Relaxed structures: Ba2BiNbO6

In Ba2BiNbO6, every Ba atom was replaced by Ca or Pb. Each began in the structure of Ba2BiNbO6, and the atoms and the lattice relaxed within its symmetry.

Ba2BiNbO6 (C2/m), relaxed in LDA (SIESTA):
{"group": "C2/m", "cell": {"a": 10.333, "b": 5.965, "c": 6.074, "beta": 125.17}, "sites": [["Ba", "4i", 0.2482, 0, 0.7414], ["Bi", "2a", 0, 0, 0], ["Nb", "2d", 0, 0.5, 0.5], ["O", "4i", 0.228, 0.5, 0.8023], ["O", "8j", 0.0418, 0.2665, 0.3155]]}

Ca2BiNbO6 (C2/m), unstable to distortion according to a learned potential, relaxed in LDA (SIESTA):
{"group": "C2/m", "cell": {"a": 9.768, "b": 5.77, "c": 5.725, "beta": 123.15}, "sites": [["Bi", "2a", 0, 0, 0], ["Ca", "4i", 0.2461, 0, 0.7111], ["Nb", "2d", 0, 0.5, 0.5], ["O", "4i", 0.2192, 0.5, 0.8593], ["O", "8j", 0.081, 0.2624, 0.3556]]}

Pb2BiNbO6 (C2/m), unstable to distortion according to a learned potential, relaxed in LDA (SIESTA):
{"group": "C2/m", "cell": {"a": 10.028, "b": 5.836, "c": 6.067, "beta": 124.26}, "sites": [["Bi", "2a", 0, 0, 0], ["Nb", "2d", 0, 0.5, 0.5], ["O", "4i", 0.2221, 0.5, 0.821], ["O", "8j", 0.0648, 0.2603, 0.3417], ["Pb", "4i", 0.2453, 0, 0.7184]]}

Pb2BiNbO6 (C2/m), held on the lattice of Ba2BiNbO6, relaxed in HSE06 (VASP):
{"group": "C2/m", "cell": {"a": 10.425, "b": 6.029, "c": 6.086, "beta": 125.25}, "sites": [["Bi", "2a", 0, 0, 0], ["Nb", "2d", 0, 0.5, 0.5], ["O", "4i", 0.2221, 0.5, 0.8126], ["O", "8j", 0.0593, 0.2648, 0.3353], ["Pb", "4i", 0.2477, 0, 0.7109]]}

Pb2BiNbO6 (C2/m), held on the lattice of Ba2BiNbO6, relaxed in PBEsol (VASP):
{"group": "C2/m", "cell": {"a": 10.378, "b": 6.002, "c": 6.084, "beta": 125.2}, "sites": [["Bi", "2a", 0, 0, 0], ["Nb", "2d", 0, 0.5, 0.5], ["O", "4i", 0.2227, 0.5, 0.8197], ["O", "8j", 0.0616, 0.2641, 0.338], ["Pb", "4i", 0.2481, 0, 0.7142]]}

Pb2BiNbO6 (C2/m), held on the lattice of Ba2BiNbO6, relaxed in r2SCAN (VASP):
{"group": "C2/m", "cell": {"a": 10.462, "b": 6.046, "c": 6.113, "beta": 125.28}, "sites": [["Bi", "2a", 0, 0, 0], ["Nb", "2d", 0, 0.5, 0.5], ["O", "4i", 0.2226, 0.5, 0.8161], ["O", "8j", 0.0602, 0.2643, 0.3366], ["Pb", "4i", 0.2477, 0, 0.7129]]}

Pb2BiNbO6 (C2/m), held on the lattice of Ba2BiNbO6, relaxed in LDA (SIESTA):
{"group": "C2/m", "cell": {"a": 10.334, "b": 5.965, "c": 6.074, "beta": 125.17}, "sites": [["Bi", "2a", 0, 0, 0], ["Nb", "2d", 0, 0.5, 0.5], ["O", "4i", 0.2226, 0.5, 0.8219], ["O", "8j", 0.0624, 0.2639, 0.3396], ["Pb", "4i", 0.2481, 0, 0.718]]}
